Computed properties of Y4InSnC2 (P-6m2)

The starting structure is a calculated one from the Open Quantum Materials Database.

How was it computed?
The geometry is from r2SCAN (our DFT code, 500 eV cutoff) under symmetry constraints. Single-point runs followed with the hybrid HSE06 (our DFT code). Values from PBEsol (our DFT code) and the machine-learned potential PET-OMAD-S follow a separate relaxation.

Computing times, on virtual CPUs of a shared AMD EPYC server
Method | k-points | One run
r2SCAN (our DFT code) | 12×12×2 | 72 s on 1 CPU
r2SCAN (VASP) | 12×12×2 | not given
PBEsol (our DFT code) | 12×12×2 | 46 s on 1 CPU
r2SCAN (our DFT code, second run) | 12×12×2 | 30 s on 1 CPU
HSE06 (our DFT code) | 11×11×2 | 44 s on 6 CPUs
PET-OMAD-S | n/a | under 1 s on 1 CPU
One run is the wall time to compute the 8-atom cell from scratch, at fixed geometry with those k-points, plus any analysis of its bands, orbitals and charges, which differs between methods.

The formation energy's elemental references include diamond-cubic C. HSE06 tends to make a metal's bands too wide and its moments too large, so a GGA is often nearer to measurement. The density of states is a broadened average over interpolated bands, and can be 20% or more from the value at the Fermi level itself.

Where are the atoms?
The crystal is hexagonal (P-6m2). Its primitive cell in POSCAR format:
Y4InSnC2
1.0
3.6246 0 0
-1.8123 3.139 0
0 0 16.0141
C Y In Sn
2 4 1 1
Direct
0.6667 0.3333 0.254
0.6667 0.3333 0.746
0 0 0.337
0 0 0.663
0.3333 0.6667 0.1688
0.3333 0.6667 0.8312
0 0 0
0.3333 0.6667 0.5

What does the calculation predict?
Property | r2SCAN | HSE06 | PBEsol | PET-OMAD-S
Formation energy (eV/atom) | −0.647 | n/a | −0.525 | −0.520
Volume per atom (Å³) | 22.78 | n/a | 22.03 | 21.95
Bulk modulus (GPa) | n/a | n/a | 77 | 71
Density of states at E_F (states/eV per atom) | 0.38 | 0.24 | 0.62 | n/a
Shear modulus (GPa) | n/a | n/a | 43 | 38
Debye temperature from elasticity (K) | n/a | n/a | 321 | 302

It has no band gap in r2SCAN, and the states at the Fermi level are mainly Y d and In p. It has none in HSE06 either.

What is known of its stability?
At 0 K, PBEsol finds no imaginary vibration at the zone centre, though PET-OMAD-S finds it unstable, with imaginary vibration in a supercell of 32 atoms (down to 66i cm⁻¹).